Relaxed structures: Ga3AlAsSb3

One point defect at a time was put into Ga3AlAsSb3: As vacancy; Sb-on-As antisite; Al-on-Sb antisite (site 2 of 3). The perfect cell has 32 atoms. Its lattice was held, and the atoms relaxed.

Ga3AlAsSb3 (R3m), relaxed in PBEsol (GPAW):
{"group": "R3m", "cell": {"a": 4.252, "c": 41.601}, "sites": [["Al", "3a", 0, 0, 0.9964], ["As", "3a", 0, 0, 0.3128], ["Ga", "3a", 0, 0, 0.2532], ["Ga", "3a", 0, 0, 0.5011], ["Ga", "3a", 0, 0, 0.7491], ["Sb", "3a", 0, 0, 0.0604], ["Sb", "3a", 0, 0, 0.5645], ["Sb", "3a", 0, 0, 0.8125]]}

A neutral As vacancy in Ga3AlAsSb3 (R3m), 32-atom cell, relaxed in PBEsol (GPAW):
{"group": "R3m", "cell": {"a": 8.504, "c": 41.601}, "sites": [["Al", "3a", 0, 0, 0.5061], ["Al", "9b", 0.0046, 0.5023, 0.5089], ["As", "9b", 0.0015, 0.5007, 0.1904], ["Ga", "3a", 0, 0, 0.1962], ["Ga", "3a", 0, 0, 0.7513], ["Ga", "3a", 0, 0, 0.9998], ["Ga", "9b", 0.001, 0.5005, 0.7528], ["Ga", "9b", 0.0057, 0.5029, 0.9969], ["Ga", "9b", 0.0104, 0.5052, 0.2503], ["Sb", "3a", 0, 0, 0.4418], ["Sb", "3a", 0, 0, 0.6862], ["Sb", "3a", 0, 0, 0.9366], ["Sb", "9b", 0.043, 0.5215, 0.9331], ["Sb", "9b", 0.1667, 0.3335, 0.7767], ["Sb", "9b", 0.1674, 0.3347, 0.0225]]}

A neutral Sb-on-As antisite in Ga3AlAsSb3 (R3m), 32-atom cell, relaxed in PBEsol (GPAW):
{"group": "R3m", "cell": {"a": 8.504, "c": 41.601}, "sites": [["Al", "3a", 0, 0, 0.5031], ["Al", "9b", 0.0144, 0.5072, 0.5027], ["As", "9b", 0.0006, 0.5003, 0.1873], ["Ga", "3a", 0, 0, 0.2498], ["Ga", "3a", 0, 0, 0.7497], ["Ga", "3a", 0, 0, 0.9991], ["Ga", "9b", 0.0006, 0.5003, 0.7509], ["Ga", "9b", 0.167, 0.3339, 0.5802], ["Ga", "9b", 0.167, 0.334, 0.3326], ["Sb", "3a", 0, 0, 0.1872], ["Sb", "3a", 0, 0, 0.4393], ["Sb", "3a", 0, 0, 0.6872], ["Sb", "3a", 0, 0, 0.9356], ["Sb", "9b", 0, 0.5, 0.6876], ["Sb", "9b", 0.0029, 0.5015, 0.439], ["Sb", "9b", 0.1679, 0.3358, 0.2694]]}

A neutral Al-on-Sb antisite (site 2 of 3) in Ga3AlAsSb3 (R3m), 32-atom cell, relaxed in PBEsol (GPAW):
{"group": "R3m", "cell": {"a": 8.504, "c": 41.601}, "sites": [["Al", "3a", 0, 0, 0.5034], ["Al", "3a", 0, 0, 0.6893], ["Al", "9b", 0.167, 0.334, 0.8369], ["As", "3a", 0, 0, 0.1871], ["As", "9b", 0.1667, 0.3335, 0.5204], ["Ga", "3a", 0, 0, 0.2464], ["Ga", "3a", 0, 0, 0.7485], ["Ga", "3a", 0, 0, 0.9996], ["Ga", "9b", 0.0021, 0.501, 0.751], ["Ga", "9b", 0.1667, 0.3335, 0.5799], ["Ga", "9b", 0.1742, 0.3483, 0.3322], ["Sb", "3a", 0, 0, 0.4393], ["Sb", "3a", 0, 0, 0.9359], ["Sb", "9b", 0.0008, 0.5004, 0.9358], ["Sb", "9b", 0.0032, 0.5016, 0.4397], ["Sb", "9b", 0.1683, 0.3366, 0.0208]]}
